Crystal record: ReMo2S3Se2Te (Cm)

ReMo2S3Se2Te was modelled from Mo3S3Se2Te (Cm; itself made from MoS2 by substitution) by replacing 33.3% of the Mo by Re in an ordered pattern.

r2SCAN+D3(BJ): meta-GGA DFT, gave the structure
HSE06+D3(BJ): hybrid DFT, relaxed for itself
rVV10: plane-wave DFT, relaxed for itself

Computing times, on virtual CPUs of a shared AMD EPYC server
Method | k-points | One run
r2SCAN+D3(BJ) | 10×5×10 | 4 min on 1 CPU
rVV10 | 10×5×10 | 2.7 min on 1 CPU
r2SCAN+rVV10 | 10×5×10 | 88 s on 2 CPUs
HSE06+D3(BJ) | 10×5×10 | 90 s on 12 CPUs
One run is the wall time to compute the 9-atom cell from scratch, at fixed geometry with those k-points, plus any analysis of its bands, orbitals and charges, which differs between methods.

The formation energy's elemental references include the S8 molecule. HSE06+D3(BJ): In tests on layered crystals, this functional made a layer's own lattice about 1% too small, and put the layers about 3% too close. HSE06+D3(BJ) tends to make a metal's bands too wide and its moments too large, so a GGA is often nearer to measurement. The density of states is a broadened average over interpolated bands, and can be 20% or more from the value at the Fermi level itself.

Property | r2SCAN+D3(BJ) | HSE06+D3(BJ) | rVV10
Formation energy (eV/atom) | −0.615 | −0.625 | −0.509
Volume per atom (Å³) | 20.04 | 18.18 | 20.69
Bulk modulus (GPa) | n/a | n/a | 39
Density of states within 0.4 eV of E_F (states/eV per atom) | 0.53 | 0.34 | 0.59

It has no band gap in r2SCAN+D3(BJ), and the states at the Fermi level are mainly Mo d and Re d. It has none in HSE06+D3(BJ) either.

At 0 K, r2SCAN+D3(BJ) finds no imaginary vibration at the zone centre.

The crystal is monoclinic (Cm). Its primitive cell in JSON:
{"lattice_angstrom": [[0.6279, -3.2449, 0.0], [-1.8487, -0.3577, -6.4581], [7.9808, 3.2275, 0.0027]], "species": ["S", "S", "S", "Se", "Se", "Re", "Mo", "Mo", "Te"], "fractional": [[0.1989, 0.7704, 0.3977], [0.8613, 0.7559, 0.7226], [0.917, 0.2311, 0.834], [0.5238, 0.736, 0.0477], [0.5781, 0.2431, 0.1562], [0.9945, 0.9896, 0.9891], [0.6655, 0.9934, 0.3309], [0.3383, 0.9956, 0.6767], [0.2566, 0.2908, 0.5132]]}